Relaxed structures: Sc4RhInGa2

Films of Sc4RhInGa2 with (10-10) faces were cut to different thicknesses. Each has the bulk's composition, and bare surfaces. Indices refer to the conventional cell of the ordered crystal (R-3m). On the cubic axes of the simpler crystal in which Rh and In aren't told apart, (10-10) is of the type {211}. The in-plane lattice was held at the bulk's, and all atoms relaxed.

The (10-10) surface of Sc4RhInGa2 (R-3m), 4.1 Å film, relaxed in r2SCAN:
24
Lattice="4.7734 0 0 0 23.2257 0 0 0 15.7306" pbc="T T F"
In 2.387 19.185 6.104
Sc 2.387 22.263 6.222
Ga 2.387 1.986 6.548
Sc 2.387 16.134 6.457
Sc 2.387 5.01 6.565
Sc 2.387 10.527 6.792
Ga 2.387 13.37 6.815
Rh 2.387 7.738 7.333
Ga 0 21.17 7.568
Sc 0 0.859 7.713
Sc 0 18.182 7.71
In 0 3.871 7.865
Rh 0 15.484 7.865
Sc 0 6.883 8.017
Sc 0 12.785 8.021
Ga 0 9.798 8.162
Rh 2.387 0.004 8.397
Ga 2.387 17.597 8.916
Sc 2.387 20.44 8.938
Sc 2.387 2.732 9.166
Ga 2.387 5.756 9.183
Sc 2.387 14.834 9.274
Sc 2.387 8.705 9.509
In 2.387 11.782 9.627

The (10-10) surface of Sc4RhInGa2 (R-3m), 4.1 Å film, relaxed in PBEsol:
24
Lattice="4.7295 0 0 0 23.0338 0 0 0 15.7306" pbc="T T F"
In 2.365 19.055 6.115
Sc 2.365 22.101 6.182
Ga 2.365 1.998 6.536
Sc 2.365 16.013 6.481
Sc 2.365 5.005 6.564
Sc 2.365 10.399 6.82
Ga 2.365 13.251 6.809
Rh 2.365 7.672 7.358
Ga 0 20.998 7.508
Sc 0 0.854 7.688
Sc 0 18.046 7.698
In 0 3.839 7.865
Rh 0 15.356 7.865
Sc 0 6.823 8.042
Sc 0 12.666 8.033
Ga 0 9.714 8.222
Rh 2.365 0.006 8.373
Ga 2.365 17.461 8.922
Sc 2.365 20.312 8.911
Sc 2.365 2.673 9.166
Ga 2.365 5.68 9.195
Sc 2.365 14.698 9.25
Sc 2.365 8.61 9.549
In 2.365 11.657 9.615

The (10-10) surface of Sc4RhInGa2 (R-3m), 5.5 Å film, relaxed in r2SCAN:
32
Lattice="4.7734 0 0 0 23.2257 0 0 0 17.0959" pbc="T T F"
Sc 2.387 5.193 6.345
Ga 2.387 1.945 6.638
In 2.387 19.234 6.551
Sc 2.387 22.347 6.617
Sc 2.387 10.502 6.693
Sc 2.387 16.152 6.736
Ga 2.387 13.391 6.88
Rh 2.387 7.616 6.986
In 0 3.718 7.31
Ga 0 20.971 7.428
Sc 0 0.75 7.67
Sc 0 6.794 7.752
Ga 0 9.593 7.873
Sc 0 12.471 7.86
Sc 0 17.956 7.851
Rh 0 15.272 8.027
Rh 2.387 0.211 9.069
Sc 2.387 3.013 9.235
Ga 2.387 5.891 9.223
Sc 2.387 20.754 9.245
Sc 2.387 8.69 9.344
Sc 2.387 14.734 9.426
Ga 2.387 17.738 9.668
In 2.387 11.766 9.786
Rh 0 7.868 10.11
Ga 0 2.092 10.216
Sc 0 4.982 10.403
Sc 0 22.557 10.36
Ga 0 13.539 10.458
Sc 0 16.362 10.479
In 0 19.475 10.545
Sc 0 10.291 10.75

The (10-10) surface of Sc4RhInGa2 (R-3m), 5.5 Å film, relaxed in PBEsol (doubtful: this method may have relaxed the cell to another structure than the given one):
32
Lattice="4.7295 0 0 0 23.0338 0 0 0 17.0959" pbc="T T F"
Sc 2.365 15.949 6.333
Sc 2.365 5.037 6.54
Sc 2.365 10.325 6.571
Sc 2.365 22.093 6.551
Ga 2.365 13.273 6.781
In 2.365 19.025 6.767
Ga 2.365 1.794 6.987
Rh 2.365 7.513 7.018
In 0 3.529 7.488
Ga 0 20.68 7.459
Rh 0 14.983 7.617
Ga 0 9.407 7.735
Sc 0 12.24 7.654
Sc 0 6.639 7.823
Sc 0 17.506 7.816
Sc 0 0.485 7.984
Sc 2.365 14.871 9.112
Sc 2.365 8.717 9.272
Sc 2.365 20.884 9.28
Sc 2.365 3.116 9.442
Ga 2.365 5.949 9.361
Rh 2.365 0.373 9.479
In 2.365 11.826 9.608
Ga 2.365 17.709 9.637
Rh 0 7.843 10.078
Ga 0 13.562 10.109
Ga 0 2.083 10.315
In 0 19.365 10.329
Sc 0 5.031 10.525
Sc 0 16.297 10.545
Sc 0 10.319 10.556
Sc 0 22.441 10.763

The (10-10) surface of Sc4RhInGa2 (R-3m), 6.8 Å film, relaxed in r2SCAN:
40
Lattice="4.7734 0 0 0 23.2257 0 0 0 18.4611" pbc="T T F"
In 2.387 19.229 6.341
Sc 2.387 5.121 6.432
Sc 2.387 10.479 6.431
Ga 2.387 13.211 6.351
Ga 2.387 1.945 6.648
Sc 2.387 16.083 6.663
Sc 2.387 22.351 6.684
Rh 2.387 7.628 6.949
In 0 3.745 7.382
Ga 0 21.149 7.533
Sc 0 12.878 7.572
Sc 0 6.852 7.764
Ga 0 9.81 7.87
Sc 0 18.251 7.941
Sc 0 0.839 7.986
Rh 0 15.705 8.165
Rh 2.387 0 9.231
Ga 2.387 5.873 9.206
Sc 2.387 8.68 9.226
In 2.387 11.613 9.231
Sc 2.387 14.546 9.235
Sc 2.387 20.33 9.167
Sc 2.387 2.896 9.294
Ga 2.387 17.353 9.255
Rh 0 7.52 10.297
Sc 0 4.975 10.52
Sc 0 22.387 10.475
Ga 0 13.416 10.591
Sc 0 16.373 10.698
Ga 0 2.077 10.928
Sc 0 10.347 10.889
In 0 19.48 11.079
Rh 2.387 15.598 11.512
Sc 2.387 0.874 11.777
Sc 2.387 7.143 11.798
Ga 2.387 21.281 11.813
Sc 2.387 12.746 12.03
Sc 2.387 18.104 12.029
In 2.387 3.997 12.12
Ga 2.387 10.014 12.11

The (10-10) surface of Sc4RhInGa2 (R-3m), 6.8 Å film, relaxed in PBEsol:
40
Lattice="4.7295 0 0 0 23.0338 0 0 0 18.4611" pbc="T T F"
Ga 2.365 13.132 6.342
In 2.365 19.092 6.355
Sc 2.365 5.105 6.461
Sc 2.365 10.382 6.466
Sc 2.365 15.983 6.642
Ga 2.365 1.966 6.666
Sc 2.365 22.186 6.713
Rh 2.365 7.601 7.015
In 0 3.744 7.452
Ga 0 20.969 7.547
Sc 0 12.718 7.594
Sc 0 6.797 7.822
Ga 0 9.714 7.89
Sc 0 18.084 7.909
Sc 0 0.843 7.998
Rh 0 15.536 8.108
Rh 2.365 0 9.231
Ga 2.365 5.825 9.224
In 2.365 11.517 9.231
Sc 2.365 14.415 9.183
Ga 2.365 17.209 9.237
Sc 2.365 20.155 9.16
Sc 2.365 2.878 9.301
Sc 2.365 8.619 9.278
Rh 0 7.498 10.353
Sc 0 22.19 10.463
Sc 0 4.95 10.552
Ga 0 13.32 10.571
Sc 0 16.237 10.639
Ga 0 2.064 10.914
Sc 0 10.315 10.867
In 0 19.29 11.009
Rh 2.365 15.433 11.446
Sc 2.365 0.848 11.748
Sc 2.365 7.051 11.82
Ga 2.365 21.068 11.795
Sc 2.365 12.652 11.995
Sc 2.365 17.929 12
In 2.365 3.942 12.106
Ga 2.365 9.901 12.119
